Computed properties of WMoIrRu (Pmmm)

This crystal was modelled from WMoIrPt (Pmmm) by replacing Pt by Ru.

How was it computed?
r2SCAN: meta-GGA DFT (our DFT code), gave the structure
PBEsol: plane-wave DFT (our DFT code), relaxed for itself

Computing times, on virtual CPUs of a shared AMD EPYC server
Method | k-points | One run
r2SCAN (our DFT code) | 10×10×10 | 41 s on 1 CPU
PBEsol (our DFT code) | 10×10×10 | 25 s on 1 CPU
r2SCAN+SOC (our DFT code) | 10×10×10 | 98 s on 1 CPU
TM (VASP) | 10×10×10 | not given
HSE06 (our DFT code) | 8×8×8 | 37 s on 4 CPUs
HISS (our DFT code) | 8×8×8 | 40 s on 4 CPUs
One run is the wall time to compute the 4-atom cell from scratch, at fixed geometry with those k-points, plus any analysis of its bands, orbitals and charges, which differs between methods.

The plasma energy is the unscreened one, from the bands' slopes on the Fermi surface, which was sampled on a fine grid of its own, and not on the k-mesh. It is not the plasmon's energy, which is shifted by transitions between bands. Among metals that have been measured, Drude fits to optical data mostly come within 10% of such values for simple and noble metals. They are up to about 40% lower for transition metals and their compounds, and lower still for strongly correlated ones. The mean over directions is a root mean square. Spin-orbit coupling can matter with Ir and W: in tests on metals with 5d elements, it lowered the plasma energy by 5% typically and 17% at most. The resistivity is only the part that phonons cause in a perfect, ordered crystal, by the Boltzmann equation with harmonic phonons and no thermal expansion. In tests, half of 74 compounds measured 1.1 to 2 times r2SCAN's value, or 1.2 to 2.1 times PBEsol's, in part from their defects. A quarter measured more, carbides often several times as much, and a few about a third less than was computed. Spin-orbit coupling is left out, and can matter with Ir or W: in tests with Ta, W, Re, Ir and Pt, leaving it out put the resistivity 4 to 36% low. The mean over directions is the inverse of the mean conductivity, and is near a polycrystal's value.

What does the calculation predict?
Formation energy (eV/atom): r2SCAN gives −0.135, PBEsol gives −0.145
Volume per atom (Å³): r2SCAN gives 14.73, PBEsol gives 14.53
Resistivity from phonons at 300 K (mean over directions), in μΩ cm: r2SCAN gives 10.9, PBEsol gives 9.9
Drude plasma energy (mean over directions), in eV: r2SCAN gives 7.77, PBEsol gives 7.80

It has no band gap in r2SCAN. It has none in HSE06 or HISS either.

What is known of its stability?
At 0 K, r2SCAN finds no imaginary vibration in a supercell of 192 atoms.

Where are the atoms?
The crystal is orthorhombic, Pmmm (No. 47), with a = 3.856 Å, b = 3.904 Å, c = 3.913 Å. Its sites are Mo 1g (0, 1/2, 1/2); W 1a (0, 0, 0); Ir 1f (1/2, 1/2, 0); Ru 1d (1/2, 0, 1/2).